Computed properties of CuYS2 (I-42d)

CuYS2 was modelled from CuInS2 (I-42d) by replacing In by Y.

Structure relaxed by PBE in the program GPAW. Also run on that structure: the hybrid PBE0 (VASP) and rSCAN (GPAW). Relaxed separately: the machine-learned potential PET-MAD-S 1.6.

Computing times, on virtual CPUs of a shared server
Method | k-points | One run
PBE (GPAW) | 7×7×7 | 4.9 min on 2 CPUs
rSCAN (GPAW) | 7×7×7 | 11 min on 6 CPUs
PBE0 (VASP) | 4×4×4 | not given
PET-MAD-S 1.6 | n/a | under 1 s on 1 CPU
One run is the wall time to compute the 8-atom cell from scratch, at fixed geometry with those k-points, plus any analysis of its bands, orbitals and charges, which differs between methods.

The PBE0 k-mesh misses a band edge, which was reached by a step of 0.09 eV along the PBE bands. The formation energy's elemental references include the S8 molecule.

The crystal is tetragonal (I-42d). Its primitive cell in fractional coordinates:
a, b, c = 7.232, 7.232, 7.232 Å; α, β, γ = 134.77°, 134.77°, 65.89°
S 0.875 0.9132 0.5382
S 0.0868 0.625 0.9618
S 0.375 0.3368 0.4618
S 0.6632 0.125 0.0382
Cu 0.75 0.25 0.5
Cu 0 0 0
Y 0.5 0.5 0
Y 0.25 0.75 0.5

Y has 4 S at 2.61 Å; Cu has 4 S at 2.37 Å.

Property | Method and value
Band gap (eV) | PBE gives 1.40, PBE0 gives 3.15, rSCAN gives 1.56
Formation energy (eV/atom) | PBE gives −1.223, PET-MAD-S 1.6 gives −1.418
Volume per atom (Å³) | PBE gives 23.47, PET-MAD-S 1.6 gives 23.06
Bulk modulus (GPa) | PBE gives 60, PET-MAD-S 1.6 gives 67
Harmonic-mean electron mass (m_e) | PBE gives 0.881
Shear modulus (GPa) | PBE gives 9, PET-MAD-S 1.6 gives 8
Debye temperature from elasticity (K) | PBE gives 177, PET-MAD-S 1.6 gives 170

In PBE the gap is indirect; the valence edge is mainly Cu d and S p; the conduction edge is mainly Y d.

At 0 K, PBE finds no imaginary vibration at the zone centre, though PET-MAD-S 1.6 finds a vibration that is very soft or unstable.